Relaxed structures: Mo2S3Se

In a sheet of Mo2S3Se, every Mo atom was replaced by V, Sn, W or Re. Each began in the structure of Mo2S3Se, and the atoms and the in-plane lattice relaxed within its symmetry.

A sheet of Sn2S3Se, relaxed in PBEsol (VASP):
6
Lattice="6.3765 0 0 0 3.6851 0 0 0 16.3486" pbc="T T F"
S 5.666 0 6.628
S 2.482 1.843 6.637
Sn 1.407 0 8.1
Sn 4.614 1.843 8.095
S 0.348 1.843 9.555
Se 3.545 0 9.724

A sheet of Sn2S3Se, held on the lattice of Mo2S3Se, relaxed in PBEsol (VASP):
6
Lattice="5.4891 0 0 0 3.1721 0 0 0 16.2912" pbc="T T F"
S 1.155 1.586 5.105
Sn 1.335 0 6.86
S 3.925 0 7.258
S 1.177 1.586 8.857
Sn 4.038 1.586 9.231
Se 3.919 0 11.272
